Relaxed structures: Ga3B2P3Sb2

Films of Ga3B2P3Sb2 with (11-20) faces were cut to different thicknesses. Each has the bulk's composition, and bare surfaces. Indices refer to the conventional cell of the ordered crystal (R3m). The in-plane lattice was held at the bulk's, and all atoms relaxed.

The (11-20) surface of Ga3B2P3Sb2 (R3m), 3.8 Å film, relaxed in r2SCAN:
20
Lattice="15.8717 -0.018 0 -0.8991 6.5079 0 0 0 14.8805" pbc="T T F"
Sb 10.538 0.073 5.807
P 13.461 3.136 6.286
P 6.751 3.67 6.272
Sb 0.036 5.648 6.489
Ga 12.705 1.045 7.025
B 15.13 3.594 7.049
Ga 8.794 4.444 7.126
P 3.647 1.321 7.238
B 2.099 6.038 7.33
Ga 5.895 1.85 7.423
Ga 5.445 5.104 7.457
B 2.549 2.784 7.55
P 3.197 4.575 7.643
B 15.579 0.34 7.831
Ga 9.244 1.19 7.755
Ga 12.255 4.299 7.856
Sb 0.486 2.394 8.391
P 7.201 0.416 8.608
P 13.011 6.39 8.594
Sb 10.089 3.327 9.074

The (11-20) surface of Ga3B2P3Sb2 (R3m), 3.8 Å film, relaxed in PBEsol:
20
Lattice="15.8666 0 0 -0.8915 6.4529 0 0 0 14.8805" pbc="T T F"
Sb 10.564 0.044 5.803
P 13.464 3.142 6.26
P 6.765 3.641 6.258
Sb 0.039 5.61 6.496
Ga 12.691 1.072 7.049
B 15.119 3.591 7.048
P 3.64 1.315 7.243
Ga 8.796 4.403 7.16
B 2.093 5.995 7.332
Ga 5.894 1.839 7.428
B 2.539 2.768 7.549
Ga 5.449 5.066 7.452
P 3.194 4.542 7.638
Ga 9.242 1.176 7.72
B 15.564 0.364 7.832
Ga 12.245 4.299 7.832
Sb 0.485 2.384 8.385
P 7.211 0.414 8.623
P 13.018 6.368 8.62
Sb 10.118 3.271 9.078

The (11-20) surface of Ga3B2P3Sb2 (R3m), 5.6 Å film, relaxed in r2SCAN:
30
Lattice="15.8717 -0.018 0 -0.8991 6.5079 0 0 0 16.761" pbc="T T F"
Sb 10.257 0.462 5.832
P 6.368 4.121 6.217
P 13.51 3.095 6.258
Ga 8.605 4.584 6.53
Ga 12.694 0.912 6.685
P 3.508 1.383 6.7
Ga 5.75 1.98 6.839
Sb 0.183 5.492 6.831
B 15.205 3.369 6.99
B 2.337 6.102 7.54
B 15.717 0.085 8.38
P 7.036 0.724 8.38
Ga 9.403 0.907 8.38
Sb 0.603 2.19 8.38
B 3.007 2.486 8.38
Sb 10.036 3.439 8.38
Ga 12.655 3.898 8.38
P 3.306 4.578 8.38
Ga 5.631 4.91 8.38
P 12.938 6.235 8.38
B 2.337 6.102 9.221
B 15.205 3.369 9.771
Ga 5.75 1.98 9.922
Sb 0.183 5.492 9.93
Ga 12.694 0.912 10.075
P 3.508 1.383 10.061
Ga 8.605 4.584 10.231
P 13.51 3.095 10.503
P 6.368 4.121 10.544
Sb 10.257 0.462 10.929

The (11-20) surface of Ga3B2P3Sb2 (R3m), 5.6 Å film, relaxed in PBEsol:
30
Lattice="15.8666 0 0 -0.8915 6.4529 0 0 0 16.761" pbc="T T F"
Sb 10.251 0.489 5.846
P 13.524 3.1 6.242
P 6.368 4.117 6.212
Ga 8.617 4.554 6.558
Ga 12.689 0.933 6.708
P 3.482 1.37 6.713
Sb 0.197 5.456 6.829
Ga 5.729 1.984 6.852
B 15.2 3.37 7.017
B 2.334 6.032 7.534
B 15.727 0.105 8.38
P 7.019 0.725 8.38
Ga 9.391 0.847 8.38
Sb 0.617 2.179 8.38
B 2.996 2.47 8.38
Sb 10.063 3.384 8.38
Ga 12.701 3.853 8.38
P 3.304 4.527 8.38
Ga 5.636 4.859 8.38
P 12.958 6.195 8.38
B 2.334 6.032 9.227
B 15.2 3.37 9.744
Ga 5.729 1.984 9.909
Sb 0.197 5.456 9.932
P 3.482 1.37 10.048
Ga 12.689 0.933 10.053
Ga 8.617 4.554 10.203
P 13.524 3.1 10.519
P 6.368 4.117 10.549
Sb 10.251 0.489 10.915

The (11-20) surface of Ga3B2P3Sb2 (R3m), 7.5 Å film, relaxed in r2SCAN:
40
Lattice="15.8717 -0.018 0 -0.8991 6.5079 0 0 0 18.6414" pbc="T T F"
Sb 10.37 0.412 5.611
P 13.583 3.08 6.241
P 6.255 4.131 6.187
Ga 8.517 4.678 6.527
Sb 0.114 5.587 6.493
Ga 12.773 0.911 6.719
B 15.296 3.452 6.947
P 3.468 1.4 6.966
Ga 5.71 2.044 7.029
B 2.181 6 7.372
Ga 9.375 0.999 8.029
Ga 12.588 3.919 8.238
Sb 9.979 3.496 8.319
Ga 5.548 5.008 8.272
B 15.853 0.014 8.372
P 7.043 0.769 8.398
Sb 0.498 2.247 8.445
P 13.03 6.224 8.389
B 2.78 2.529 8.525
P 3.151 4.738 8.462
B 2.331 5.783 10.116
P 3.601 1.484 10.18
P 6.593 4.023 10.244
Sb 0.048 5.501 10.197
Sb 10.428 0.242 10.322
P 13.48 2.97 10.252
B 15.403 3.267 10.27
Ga 13.037 0.665 10.403
Ga 5.998 1.754 10.369
Ga 8.925 4.252 10.612
B 2.631 2.746 11.269
Ga 5.26 5.298 11.612
B 15.746 0.198 11.694
P 3.018 4.654 11.676
Ga 12.323 4.165 11.922
Ga 8.966 1.424 12.114
Sb 0.564 2.333 12.148
P 13.134 6.334 12.401
P 6.705 0.877 12.455
Sb 9.92 3.666 13.03

The (11-20) surface of Ga3B2P3Sb2 (R3m), 7.5 Å film, relaxed in PBEsol:
40
Lattice="15.8666 0 0 -0.8915 6.4529 0 0 0 18.6414" pbc="T T F"
Sb 10.374 0.418 5.596
P 13.592 3.098 6.222
P 6.254 4.106 6.176
Ga 8.518 4.646 6.548
Sb 0.128 5.555 6.533
Ga 12.76 0.939 6.728
P 3.457 1.385 7.024
B 15.29 3.453 6.963
Ga 5.707 2.038 7.064
B 2.18 5.944 7.438
Ga 9.384 0.964 8.01
Ga 12.592 3.901 8.23
Sb 9.987 3.462 8.336
Ga 5.558 4.947 8.277
B 15.836 0.044 8.38
P 7.057 0.753 8.408
P 13.031 6.201 8.399
Sb 0.495 2.241 8.454
P 3.161 4.67 8.479
B 2.771 2.538 8.561
B 2.326 5.764 10.08
P 3.607 1.444 10.162
P 13.477 2.975 10.242
P 6.611 3.98 10.234
Sb 0.049 5.467 10.187
Sb 10.432 0.235 10.305
B 15.39 3.271 10.262
Ga 13.037 0.674 10.412
Ga 6.003 1.721 10.364
Ga 8.938 4.19 10.632
B 2.625 2.718 11.203
P 3.012 4.612 11.618
Ga 5.261 5.264 11.577
B 15.736 0.226 11.679
Ga 12.314 4.165 11.914
Ga 8.964 1.419 12.093
Sb 0.574 2.328 12.108
P 13.146 6.324 12.419
P 6.7 0.879 12.466
Sb 9.928 3.645 13.045
